Relaxed structures: Mg2Hf2Pt3

Films of Mg2Hf2Pt3 with (10-11) faces were cut to different thicknesses. Each has the bulk's composition, and bare surfaces. Indices refer to the conventional cell of the ordered crystal (R-3m). The in-plane lattice was held at the bulk's, and all atoms relaxed.

Mg2Hf2Pt3 (R-3m), relaxed in PBEsol:
{"group": "R-3m", "cell": {"a": 4.586, "c": 21.529}, "sites": [["Hf", "6c", 0, 0, 0.3838], ["Mg", "6c", 0, 0, 0.1319], ["Pt", "3a", 0, 0, 0], ["Pt", "6c", 0, 0, 0.2582]]}

Mg2Hf2Pt3 (R-3m), relaxed in r2SCAN+D3(BJ)-ATM:
{"group": "R-3m", "cell": {"a": 4.591, "c": 21.548}, "sites": [["Hf", "6c", 0, 0, 0.3839], ["Mg", "6c", 0, 0, 0.132], ["Pt", "3a", 0, 0, 0], ["Pt", "6c", 0, 0, 0.2572]]}

The (10-11) surface of Mg2Hf2Pt3 (R-3m), 3.9 Å film, relaxed in r2SCAN:
7
Lattice="7.6928 0.0045 0 -1.3787 4.39 0 0 0 15.9974" pbc="T T F"
Hf 5.005 3.983 6.676
Pt 1.18 0.371 7.223
Mg 1.267 2.809 7.937
Pt 6.313 1.983 7.999
Mg 3.666 1.151 8.06
Pt 3.752 3.59 8.774
Hf 6.241 4.372 9.321

The (10-11) surface of Mg2Hf2Pt3 (R-3m), 3.9 Å film, relaxed in PBEsol:
7
Lattice="7.649 -0.0011 0 -1.374 4.3751 0 0 0 15.9974" pbc="T T F"
Hf 4.965 3.962 6.673
Pt 1.155 0.363 7.212
Mg 1.267 2.801 7.928
Pt 6.275 1.971 7.999
Mg 3.635 1.141 8.069
Pt 3.747 3.58 8.785
Hf 6.212 4.354 9.324

The (10-11) surface of Mg2Hf2Pt3 (R-3m), 3.9 Å film, relaxed in r2SCAN+D3(BJ)-ATM:
7
Lattice="7.6557 -0.0018 0 -1.3756 4.3801 0 0 0 15.9974" pbc="T T F"
Hf 4.956 3.963 6.683
Pt 1.174 0.369 7.2
Mg 1.265 2.803 7.915
Pt 6.281 1.972 7.999
Mg 3.641 1.143 8.082
Pt 3.731 3.578 8.797
Hf 6.229 4.362 9.315

The (10-11) surface of Mg2Hf2Pt3 (R-3m), 7.8 Å film, relaxed in r2SCAN:
14
Lattice="7.6928 0.0045 0 -1.3787 4.39 0 0 0 19.9026" pbc="T T F"
Hf 5.241 4.058 6.604
Mg 3.815 1.198 7.259
Pt 1.288 0.405 7.352
Pt 6.326 1.987 7.889
Mg 1.388 2.848 8.341
Pt 3.973 3.659 8.861
Hf 0.16 0.05 9.623
Hf 4.771 1.498 10.279
Pt -0.421 2.279 11.041
Mg 2.164 3.091 11.561
Pt 4.919 3.956 12.013
Mg 1.117 0.351 12.644
Pt 3.643 1.144 12.551
Hf 6.004 1.886 13.298

The (10-11) surface of Mg2Hf2Pt3 (R-3m), 7.8 Å film, relaxed in PBEsol:
14
Lattice="7.649 -0.0011 0 -1.374 4.3751 0 0 0 19.9026" pbc="T T F"
Hf 5.215 4.041 6.616
Mg 3.803 1.194 7.242
Pt 1.28 0.402 7.36
Pt 6.312 1.982 7.911
Mg 1.39 2.84 8.364
Pt 3.966 3.649 8.868
Hf 0.171 0.054 9.633
Hf 4.731 1.486 10.269
Pt -0.438 2.266 11.035
Mg 2.138 3.075 11.538
Pt 4.865 3.931 11.992
Pt 3.622 1.137 12.543
Mg 1.099 0.345 12.661
Hf 5.962 1.872 13.287

The (10-11) surface of Mg2Hf2Pt3 (R-3m), 7.8 Å film, relaxed in r2SCAN+D3(BJ)-ATM:
14
Lattice="7.6557 -0.0018 0 -1.3756 4.3801 0 0 0 19.9026" pbc="T T F"
Hf 5.212 4.043 6.606
Mg 3.798 1.193 7.262
Pt 1.289 0.405 7.352
Pt 6.299 1.978 7.899
Mg 1.382 2.84 8.353
Pt 3.949 3.646 8.866
Hf 0.169 0.053 9.625
Hf 4.737 1.488 10.278
Pt -0.418 2.275 11.037
Mg 2.148 3.081 11.549
Pt 4.887 3.941 12.003
Mg 1.108 0.348 12.641
Pt 3.617 1.136 12.55
Hf 5.974 1.876 13.297

The (10-11) surface of Mg2Hf2Pt3 (R-3m), 11.7 Å film, relaxed in r2SCAN:
21
Lattice="7.6928 0.0045 0 -1.3787 4.39 0 0 0 23.8078" pbc="T T F"
Hf 5.316 4.081 6.632
Pt 1.392 0.437 7.282
Mg 3.924 1.232 7.32
Pt 6.417 2.015 7.933
Mg 1.509 2.885 8.133
Pt 4.069 3.689 8.913
Hf 0.325 0.102 9.591
Hf 4.957 1.557 10.333
Pt -0.269 2.327 11.035
Mg 2.288 3.13 11.18
Pt 4.933 3.961 11.904
Mg 1.263 0.397 12.628
Pt 3.82 1.2 12.773
Hf 6.287 1.974 13.475
Hf 3.226 3.425 14.217
Pt 5.796 4.232 14.894
Mg 2.042 0.641 15.675
Pt 4.826 1.516 15.875
Mg -0.373 2.294 16.488
Pt 2.159 3.09 16.525
Hf 4.549 3.84 17.176

The (10-11) surface of Mg2Hf2Pt3 (R-3m), 11.7 Å film, relaxed in PBEsol:
21
Lattice="7.649 -0.0011 0 -1.374 4.3751 0 0 0 23.8078" pbc="T T F"
Hf 5.297 4.067 6.647
Pt 1.389 0.436 7.303
Mg 3.922 1.232 7.311
Pt 6.416 2.015 7.955
Mg 1.525 2.882 8.156
Pt 4.078 3.684 8.928
Hf 0.344 0.108 9.611
Hf 4.928 1.548 10.331
Pt -0.277 2.316 11.048
Mg 2.276 3.118 11.171
Pt 4.902 3.943 11.904
Mg 1.252 0.393 12.637
Pt 3.806 1.195 12.76
Hf 6.249 1.962 13.477
Hf 3.185 3.403 14.196
Pt 5.725 4.201 14.88
Mg 2.003 0.629 15.652
Pt 4.761 1.495 15.853
Mg -0.393 2.28 16.497
Pt 2.14 3.075 16.505
Hf 4.506 3.819 17.16

The (10-11) surface of Mg2Hf2Pt3 (R-3m), 11.7 Å film, relaxed in r2SCAN+D3(BJ)-ATM:
21
Lattice="7.6557 -0.0018 0 -1.3756 4.3801 0 0 0 23.8078" pbc="T T F"
Hf 5.286 4.066 6.637
Pt 1.391 0.437 7.288
Mg 3.908 1.227 7.328
Pt 6.392 2.008 7.946
Mg 1.504 2.879 8.153
Pt 4.047 3.677 8.921
Hf 0.334 0.105 9.598
Hf 4.926 1.547 10.336
Pt -0.264 2.323 11.037
Mg 2.274 3.12 11.183
Pt 4.906 3.947 11.904
Mg 1.257 0.395 12.625
Pt 3.795 1.192 12.77
Hf 6.261 1.966 13.472
Hf 3.197 3.41 14.21
Pt 5.764 4.216 14.887
Mg 2.027 0.637 15.655
Pt 4.794 1.506 15.862
Mg -0.377 2.288 16.48
Pt 2.14 3.078 16.519
Hf 4.525 3.827 17.171
